Trigonal Ca4MgSe5 from first principles

The starting structure is a calculated one from the Alexandria database (agm006126967).

Our DFT code relaxed the cell in r2SCAN, with our DFT code's soft PAW datasets, plane waves to 500 eV, Gaussian smearing of 0.02 eV. That geometry also served for the hybrid HSE06 (our DFT code).

Computing times, on virtual CPUs of a shared AMD EPYC server
Method | k-points | One run
r2SCAN (our DFT code) | 7×7×7 | 84 s on 1 CPU
revTPSS (VASP) | 7×7×7 | not given
HSE12 (our DFT code) | 4×4×4 | 89 s on 2 CPUs
HSE06 (our DFT code) | 4×4×4 | 78 s on 2 CPUs
One run is the wall time to compute the 10-atom cell from scratch, at fixed geometry with those k-points, plus any analysis of its bands, orbitals and charges, which differs between methods. Semilocal runs correct the energies, forces and stresses of HSE06 (our DFT code) for a coarse k-mesh, and a single run's time leaves them out.

For the thermal conductivity, force constants were fitted to randomly displaced supercells, with k-meshes of their own, for the phonons' Boltzmann equation with three-phonon, four-phonon and isotope scattering. The crystal is perfect, ordered and at its 0 K volume, and conduction and scattering by electrons are left out. With r2SCAN or PBEsol, half of about 90 measured crystals came within a fifth and nine in ten within a factor of 2, not counting the softest and most anharmonic, for which no value is given. Heat that tunnels between modes is added, by Wigner's formula. A random alloy can conduct several times less than an ordered one, and tens of times less if its masses differ widely. A learned potential lacks long-range dipole forces, and is typically 10 to 25% from DFT. The HSE06 k-mesh is coarse, which can put its gap about 0.05 eV off.

{"space_group": "R-3m (No. 166, hexagonal axes)", "abc_angstrom": [4.131, 4.131, 50.638], "angles": [90, 90, 120], "sites": [["Mg", "3a", 0, 0, 0], ["Ca", "6c", 0, 0, 0.2009], ["Ca", "6c", 0, 0, 0.3974], ["Se", "3b", 0, 0, 0.5], ["Se", "6c", 0, 0, 0.0983], ["Se", "6c", 0, 0, 0.3038]]}

At 0 K, r2SCAN finds no imaginary vibration at the zone centre.

Band gap (eV): r2SCAN gives 2.55, HSE06 gives 3.03
Formation energy (eV/atom): r2SCAN gives −2.137
Volume per atom (Å³): r2SCAN gives 24.95
Mean lattice thermal conductivity at 300 K (W/(m K)): r2SCAN gives 5.75

In r2SCAN the gap is indirect; the valence edge is mainly Se p; the conduction edge is mainly Ca d. mTASK in the program VASP has no result, as it failed a test of convergence.